Relaxed structures: GeSiCSn

In GeSiCSn, every Si atom was replaced by Hf or Pb. Each began in the structure of GeSiCSn, and the atoms and the lattice relaxed within its symmetry.

GePbCSn (Pmm2), unstable to distortion according to a learned potential, relaxed in PBE (GPAW):
{"group": "Pmm2", "cell": {"a": 3.804, "b": 4.188, "c": 6.048}, "sites": [["C", "1a", 0, 0, 0.0088], ["Ge", "1d", 0.5, 0.5, 0.4762], ["Pb", "1b", 0, 0.5, 0.8048], ["Sn", "1c", 0.5, 0, 0.2102]]}
